Relaxed structures: Sn2SeS3

In Sn2SeS3, one S atom in 12 was replaced by Cl, As or Te. All runs used one cell of 24 atoms, in which the atoms and the lattice relaxed.

Cl substituting for S in Sn2SeS3 (R-3m), 1 in 12, relaxed in PBE (VASP):
24
Lattice="-0.0434 -5.3791 -5.3962 -5.4225 -5.4225 0 -5.1794 10.6019 -5.2819" pbc="T T T"
Se -9.402 -1.443 -9.384
Cl -6.635 1.213 -9.344
Sn -6.573 6.573 -6.817
S -6.688 -6.747 -6.661
S -4.098 -4.157 -6.661
Sn -6.697 -4.148 -6.654
S -6.733 -1.525 -6.724
S -3.897 1.31 -6.724
S -9.421 1.133 -6.554
Sn -3.923 3.923 -6.647
S -6.555 3.998 -6.554
S -6.689 -4.156 -4.06
S -1.409 -4.013 -4.065
Se -4.072 -1.35 -4.067
Se -4.028 -6.817 -3.994
Sn -4.062 -4.083 -4.048
Sn -1.339 -1.361 -4.048
S -6.638 1.215 -3.92
Sn -6.622 3.784 -3.942
Se -3.904 3.904 -3.9
Sn -3.784 6.622 -3.942
S -3.969 -4.022 -1.407
S -1.401 -1.453 -1.407
Sn -4.025 -1.398 -1.331

As substituting for S in Sn2SeS3 (R-3m), 1 in 12, spin-polarized, relaxed in PBE (VASP):
24
Lattice="-0.0469 -5.3524 -5.379 -5.3992 -5.3992 0 -5.2237 10.6229 -5.3422" pbc="T T T"
Se -9.414 -1.384 -9.421
As -6.708 1.309 -9.351
S -6.669 -6.695 -6.658
Sn -6.714 -4.085 -6.667
S -4.104 -4.129 -6.658
S -6.742 -1.505 -6.729
S -3.894 1.343 -6.729
Sn -3.953 3.953 -6.693
Sn -6.621 6.621 -6.697
S -9.356 1.147 -6.637
S -6.546 3.956 -6.637
S -6.649 -4.15 -4.076
Se -4.071 -1.328 -4.107
Se -3.994 -6.805 -4.027
Sn -4.04 -4.055 -4.046
S -1.421 -3.978 -3.955
Sn -1.344 -1.359 -4.046
Sn -6.616 3.908 -3.98
Se -3.865 3.865 -3.966
Sn -3.908 6.616 -3.98
S -6.719 1.32 -3.938
S -4.032 -3.984 -1.466
S -1.415 -1.367 -1.466
Sn -4.018 -1.381 -1.38

Te substituting for S in Sn2SeS3 (R-3m), 1 in 12, relaxed in PBE (VASP):
24
Lattice="-0.0535 -5.4179 -5.379 -5.4714 -5.4714 0 -5.2311 10.7025 -5.2987" pbc="T T T"
Se -9.437 -1.506 -9.405
Te -6.837 1.365 -9.165
S -6.728 -6.788 -6.656
Sn -6.768 -4.175 -6.666
S -4.155 -4.215 -6.656
S -6.8 -1.59 -6.713
S -3.882 1.329 -6.713
Sn -3.951 3.951 -6.669
Sn -6.642 6.642 -6.696
S -9.482 1.093 -6.59
S -6.564 4.011 -6.59
S -6.72 -4.222 -4.074
Se -4.104 -1.367 -4.096
Se -4.096 -6.847 -4.007
Sn -4.099 -4.105 -4.047
S -1.46 -4.011 -3.988
Sn -1.367 -1.372 -4.047
Sn -6.66 3.884 -3.957
Sn -3.884 6.66 -3.957
S -6.75 1.279 -3.924
Se -3.909 3.909 -3.941
S -4.041 -4.027 -1.457
S -1.445 -1.43 -1.457
Sn -4.06 -1.412 -1.364
